Computed properties of Ir2PdNiGe4 (Pm)

Ir2PdNiGe4 was modelled from Pt2PdNiSi4 (Pm; itself made from NiSi by substitution) by replacing Pt by Ir, then replacing Si by Ge.

Method
The geometry is from PBEsol (VASP, 500 eV cutoff) under symmetry constraints. Values from the machine-learned potential MACE-MPA-0 follow a separate relaxation.

Computing times, on virtual CPUs of a shared server
Method | k-points | One run
PBEsol (VASP) | 7×11×6 | 3 min on 4 CPUs
r2SCAN (VASP) | 7×11×6 | 4 min on 12 CPUs
MACE-MPA-0 | n/a | under 1 s on 1 CPU
One run is the wall time to compute the 8-atom cell from scratch, at fixed geometry with those k-points, plus any analysis of its bands, orbitals and charges, which differs between methods.

The density of states is a broadened average over interpolated bands, and can be 20% or more from the value at the Fermi level itself. The properties listed below are for a state with no moment on Ni.

Structure
data_Ir2PdNiGe4
_symmetry_space_group_name_H-M 'Pm'
_symmetry_Int_Tables_number 6
_cell_length_a 5.489
_cell_length_b 3.588
_cell_length_c 6.095
_cell_angle_alpha 90
_cell_angle_beta 90.3
_cell_angle_gamma 90
loop_
_atom_site_label
_atom_site_fract_x
_atom_site_fract_y
_atom_site_fract_z
Ge1 0.8152 0.5 0.5839
Ge2 0.1765 0 0.4116
Ge3 0.3083 0.5 0.9182
Ge4 0.6983 0 0.0852
Ni1 0.9973 0.5 0.1933
Pd1 0.4953 0.5 0.3049
Ir1 0.5031 0 0.699
Ir2 0.0061 0 0.8038

Properties
Property | PBEsol | MACE-MPA-0
Formation energy (eV/atom) | −0.400 | −0.345
Volume per atom (Å³) | 15.00 | 15.49
Bulk modulus (GPa) | n/a | 147
Density of states within 0.4 eV of E_F (states/eV per atom) | 0.28 | n/a

It has no band gap in PBEsol.

Stability
At 0 K, MACE-MPA-0 finds a vibration that is very soft or unstable.